Relaxed structures: MgF2

Hydrostatic pressure was applied to MgF2. The atoms and the lattice relaxed at each pressure.

MgF2 (Pa-3), relaxed in PBEsol (VASP):
{"group": "Pa-3", "cell": {"a": 4.94}, "sites": [["F", "8c", 0.1597, 0.6597, 0.8403], ["Mg", "4a", 0, 0, 0]]}

MgF2 (Pa-3), relaxed in r2SCAN (GPAW):
{"group": "Pa-3", "cell": {"a": 4.942}, "sites": [["F", "8c", 0.1582, 0.6582, 0.8418], ["Mg", "4a", 0, 0, 0]]}

MgF2 (Pa-3), at 5 GPa, relaxed in PBEsol (VASP):
{"group": "Pa-3", "cell": {"a": 4.873}, "sites": [["F", "8c", 0.1583, 0.6583, 0.8417], ["Mg", "4a", 0, 0, 0]]}

MgF2 (Pa-3), at 5 GPa, relaxed in r2SCAN (GPAW):
{"group": "Pa-3", "cell": {"a": 4.876}, "sites": [["F", "8c", 0.1572, 0.6572, 0.8428], ["Mg", "4a", 0, 0, 0]]}

MgF2 (Pa-3), at 10 GPa, relaxed in PBEsol (VASP):
{"group": "Pa-3", "cell": {"a": 4.817}, "sites": [["F", "8c", 0.1571, 0.6571, 0.8429], ["Mg", "4a", 0, 0, 0]]}

MgF2 (Pa-3), at 10 GPa, relaxed in r2SCAN (GPAW):
{"group": "Pa-3", "cell": {"a": 4.821}, "sites": [["F", "8c", 0.1562, 0.6562, 0.8438], ["Mg", "4a", 0, 0, 0]]}

MgF2 (Pa-3), at 20 GPa, relaxed in PBEsol (VASP):
{"group": "Pa-3", "cell": {"a": 4.725}, "sites": [["F", "8c", 0.1552, 0.6552, 0.8448], ["Mg", "4a", 0, 0, 0]]}

MgF2 (Pa-3), at 20 GPa, relaxed in r2SCAN (GPAW):
{"group": "Pa-3", "cell": {"a": 4.73}, "sites": [["F", "8c", 0.1545, 0.6545, 0.8455], ["Mg", "4a", 0, 0, 0]]}
